Relaxed structures: Ni2Ag2In5Bi

In Ni2Ag2In5Bi, every Ag atom was replaced by Cu, Pd or Au. Each began in the structure of Ni2Ag2In5Bi, and the atoms and the lattice relaxed within its symmetry.

Ni2Cu2In5Bi (P3m1), relaxed in PBEsol:
{"group": "P3m1", "cell": {"a": 4.437, "c": 11.075}, "sites": [["Bi", "1a", 0, 0, 0.6729], ["Cu", "1a", 0, 0, 0.4149], ["Cu", "1a", 0, 0, 0.9381], ["In", "1a", 0, 0, 0.1758], ["In", "1b", "1/3", "2/3", 0.0138], ["In", "1b", "1/3", "2/3", 0.492], ["In", "1c", "2/3", "1/3", 0.3179], ["In", "1c", "2/3", "1/3", 0.8371], ["Ni", "1c", "2/3", "1/3", 0.0769], ["Ni", "1c", "2/3", "1/3", 0.5606]]}

Ni2Cu2In5Bi (P3m1), relaxed in r2SCAN+rVV10:
{"group": "P3m1", "cell": {"a": 4.442, "c": 11.08}, "sites": [["Bi", "1a", 0, 0, 0.6728], ["Cu", "1a", 0, 0, 0.414], ["Cu", "1a", 0, 0, 0.9378], ["In", "1a", 0, 0, 0.1753], ["In", "1b", "1/3", "2/3", 0.0135], ["In", "1b", "1/3", "2/3", 0.4912], ["In", "1c", "2/3", "1/3", 0.3182], ["In", "1c", "2/3", "1/3", 0.8374], ["Ni", "1c", "2/3", "1/3", 0.0773], ["Ni", "1c", "2/3", "1/3", 0.5625]]}

Ni2Cu2In5Bi (P3m1), relaxed in HSE06:
{"group": "P3m1", "cell": {"a": 4.493, "c": 11.068}, "sites": [["Bi", "1a", 0, 0, 0.6726], ["Cu", "1a", 0, 0, 0.4146], ["Cu", "1a", 0, 0, 0.9366], ["In", "1a", 0, 0, 0.1744], ["In", "1b", "1/3", "2/3", 0.014], ["In", "1b", "1/3", "2/3", 0.494], ["In", "1c", "2/3", "1/3", 0.3186], ["In", "1c", "2/3", "1/3", 0.8348], ["Ni", "1c", "2/3", "1/3", 0.0758], ["Ni", "1c", "2/3", "1/3", 0.5646]]}

Ni2Pd2In5Bi (P3m1), relaxed in PBEsol:
{"group": "P3m1", "cell": {"a": 4.489, "c": 11.061}, "sites": [["Bi", "1a", 0, 0, 0.6725], ["In", "1a", 0, 0, 0.1741], ["In", "1b", "1/3", "2/3", 0.0166], ["In", "1b", "1/3", "2/3", 0.4951], ["In", "1c", "2/3", "1/3", 0.3172], ["In", "1c", "2/3", "1/3", 0.8327], ["Ni", "1c", "2/3", "1/3", 0.0753], ["Ni", "1c", "2/3", "1/3", 0.5672], ["Pd", "1a", 0, 0, 0.4157], ["Pd", "1a", 0, 0, 0.9335]]}

Ni2Pd2In5Bi (P3m1), relaxed in r2SCAN+rVV10:
{"group": "P3m1", "cell": {"a": 4.498, "c": 11.051}, "sites": [["Bi", "1a", 0, 0, 0.6726], ["In", "1a", 0, 0, 0.1735], ["In", "1b", "1/3", "2/3", 0.0172], ["In", "1b", "1/3", "2/3", 0.4944], ["In", "1c", "2/3", "1/3", 0.3172], ["In", "1c", "2/3", "1/3", 0.8327], ["Ni", "1c", "2/3", "1/3", 0.0753], ["Ni", "1c", "2/3", "1/3", 0.5695], ["Pd", "1a", 0, 0, 0.415], ["Pd", "1a", 0, 0, 0.9326]]}

Ni2Pd2In5Bi (P3m1), relaxed in HSE06:
{"group": "P3m1", "cell": {"a": 4.532, "c": 11.02}, "sites": [["Bi", "1a", 0, 0, 0.6726], ["In", "1a", 0, 0, 0.1735], ["In", "1b", "1/3", "2/3", 0.0166], ["In", "1b", "1/3", "2/3", 0.495], ["In", "1c", "2/3", "1/3", 0.3174], ["In", "1c", "2/3", "1/3", 0.8311], ["Ni", "1c", "2/3", "1/3", 0.0737], ["Ni", "1c", "2/3", "1/3", 0.5717], ["Pd", "1a", 0, 0, 0.4164], ["Pd", "1a", 0, 0, 0.932]]}

Ni2Au2In5Bi (P3m1), unstable to distortion according to a learned potential, relaxed in PBEsol (doubtful: it relaxed to a cell whose proportions differ from the given one's by over 8%):
{"group": "P3m1", "cell": {"a": 4.485, "c": 11.849}, "sites": [["Au", "1a", 0, 0, 0.4082], ["Au", "1a", 0, 0, 0.9309], ["Bi", "1a", 0, 0, 0.6672], ["In", "1a", 0, 0, 0.1721], ["In", "1b", "1/3", "2/3", 0.0327], ["In", "1b", "1/3", "2/3", 0.5052], ["In", "1c", "2/3", "1/3", 0.3108], ["In", "1c", "2/3", "1/3", 0.8416], ["Ni", "1c", "2/3", "1/3", 0.0888], ["Ni", "1c", "2/3", "1/3", 0.5425]]}

Ni2Au2In5Bi (P3m1), unstable to distortion according to a learned potential, relaxed in r2SCAN+rVV10:
{"group": "P3m1", "cell": {"a": 4.483, "c": 11.92}, "sites": [["Au", "1a", 0, 0, 0.4065], ["Au", "1a", 0, 0, 0.9307], ["Bi", "1a", 0, 0, 0.6661], ["In", "1a", 0, 0, 0.1717], ["In", "1b", "1/3", "2/3", 0.0334], ["In", "1b", "1/3", "2/3", 0.5045], ["In", "1c", "2/3", "1/3", 0.311], ["In", "1c", "2/3", "1/3", 0.8425], ["Ni", "1c", "2/3", "1/3", 0.0911], ["Ni", "1c", "2/3", "1/3", 0.5425]]}

Ni2Au2In5Bi (P3m1), unstable to distortion according to a learned potential, relaxed in HSE06 (doubtful: it relaxed to a cell whose proportions differ from the given one's by over 8%):
{"group": "P3m1", "cell": {"a": 4.526, "c": 11.86}, "sites": [["Au", "1a", 0, 0, 0.4083], ["Au", "1a", 0, 0, 0.9312], ["Bi", "1a", 0, 0, 0.6667], ["In", "1a", 0, 0, 0.1719], ["In", "1b", "1/3", "2/3", 0.0324], ["In", "1b", "1/3", "2/3", 0.5057], ["In", "1c", "2/3", "1/3", 0.311], ["In", "1c", "2/3", "1/3", 0.8415], ["Ni", "1c", "2/3", "1/3", 0.0891], ["Ni", "1c", "2/3", "1/3", 0.5422]]}

Ni2Cu2In5Bi (P3m1), held on the lattice of Ni2Ag2In5Bi, relaxed in r2SCAN:
{"group": "P3m1", "cell": {"a": 4.536, "c": 11.877}, "sites": [["Bi", "1a", 0, 0, 0.6593], ["Cu", "1a", 0, 0, 0.4131], ["Cu", "1a", 0, 0, 0.9509], ["In", "1a", 0, 0, 0.1779], ["In", "1b", "1/3", "2/3", 0.0239], ["In", "1b", "1/3", "2/3", 0.4924], ["In", "1c", "2/3", "1/3", 0.3111], ["In", "1c", "2/3", "1/3", 0.8562], ["Ni", "1c", "2/3", "1/3", 0.0864], ["Ni", "1c", "2/3", "1/3", 0.5288]]}

Ni2Cu2In5Bi (P3m1), held on the lattice of Ni2Ag2In5Bi, relaxed in PBEsol:
{"group": "P3m1", "cell": {"a": 4.508, "c": 11.712}, "sites": [["Bi", "1a", 0, 0, 0.6653], ["Cu", "1a", 0, 0, 0.4151], ["Cu", "1a", 0, 0, 0.9469], ["In", "1a", 0, 0, 0.1773], ["In", "1b", "1/3", "2/3", 0.0222], ["In", "1b", "1/3", "2/3", 0.4931], ["In", "1c", "2/3", "1/3", 0.3122], ["In", "1c", "2/3", "1/3", 0.8507], ["Ni", "1c", "2/3", "1/3", 0.0834], ["Ni", "1c", "2/3", "1/3", 0.5337]]}

Ni2Cu2In5Bi (P3m1), held on the lattice of Ni2Ag2In5Bi, relaxed in r2SCAN+rVV10:
{"group": "P3m1", "cell": {"a": 4.518, "c": 11.748}, "sites": [["Bi", "1a", 0, 0, 0.6642], ["Cu", "1a", 0, 0, 0.4139], ["Cu", "1a", 0, 0, 0.9478], ["In", "1a", 0, 0, 0.1774], ["In", "1b", "1/3", "2/3", 0.0222], ["In", "1b", "1/3", "2/3", 0.4928], ["In", "1c", "2/3", "1/3", 0.3121], ["In", "1c", "2/3", "1/3", 0.8523], ["Ni", "1c", "2/3", "1/3", 0.0843], ["Ni", "1c", "2/3", "1/3", 0.5329]]}

Ni2Cu2In5Bi (P3m1), held on the lattice of Ni2Ag2In5Bi, relaxed in HSE06:
{"group": "P3m1", "cell": {"a": 4.571, "c": 11.675}, "sites": [["Bi", "1a", 0, 0, 0.6679], ["Cu", "1a", 0, 0, 0.4157], ["Cu", "1a", 0, 0, 0.9429], ["In", "1a", 0, 0, 0.1757], ["In", "1b", "1/3", "2/3", 0.022], ["In", "1b", "1/3", "2/3", 0.4972], ["In", "1c", "2/3", "1/3", 0.3132], ["In", "1c", "2/3", "1/3", 0.8466], ["Ni", "1c", "2/3", "1/3", 0.0819], ["Ni", "1c", "2/3", "1/3", 0.5369]]}
